Relaxed structures: Ge

The amount of In in Ge was varied, by putting it in place of one Ge atom (site 2 of 2) in cells of 32 and 8 atoms. In each cell the atoms and the lattice relaxed.

In substituting for Ge (site 2 of 2) in Ge (P63/mmc), 3.12% In, relaxed in PBE (GPAW):
{"group": "P3m1", "cell": {"a": 8.17, "c": 13.448}, "sites": [["Ge", "1a", 0, 0, 0.1473], ["Ge", "1b", "1/3", "2/3", 0.0947], ["Ge", "1b", "1/3", "2/3", 0.406], ["Ge", "1b", "1/3", "2/3", 0.5922], ["Ge", "1b", "1/3", "2/3", 0.908], ["Ge", "1c", "2/3", "1/3", 0.6598], ["Ge", "1c", "2/3", "1/3", 0.8439], ["Ge", "3d", 0.167, 0.3339, 0.6561], ["Ge", "3d", 0.167, 0.334, 0.844], ["Ge", "3d", 0.334, 0.167, 0.0903], ["Ge", "3d", 0.335, 0.1675, 0.9056], ["Ge", "3d", 0.3367, 0.1684, 0.5947], ["Ge", "3d", 0.3422, 0.1711, 0.4111], ["Ge", "3d", 0.5007, 0.0015, 0.1561], ["Ge", "3d", 0.5015, 0.003, 0.3446], ["In", "1a", 0, 0, 0.3402]]}

In substituting for Ge (site 2 of 2) in Ge (P63/mmc), 12.5% In, spin-polarized, relaxed in PBE (GPAW):
8
Lattice="3.5425 2.0453 0 -3.5425 2.0453 0 0 0 13.9409" pbc="T T T"
Ge 0 0 1.157
Ge -1.181 2.045 2
In -1.181 2.045 4.664
Ge 0 0 5.937
Ge 0 0 8.391
Ge 1.181 2.045 9.247
Ge 1.181 2.045 11.767
Ge 0 0 12.602

In substituting for Ge (site 2 of 2) in Ge (P63/mmc), 12.5% In, spin-polarized, relaxed in r2SCAN (GPAW):
8
Lattice="3.4881 2.0139 0 -3.4881 2.0139 0 0 0 13.7253" pbc="T T T"
Ge 0 0 1.137
Ge -1.163 2.014 1.966
In -1.163 2.014 4.592
Ge 0 0 5.848
Ge 0 0 8.262
Ge 1.163 2.014 9.105
Ge 1.163 2.014 11.585
Ge 0 0 12.405
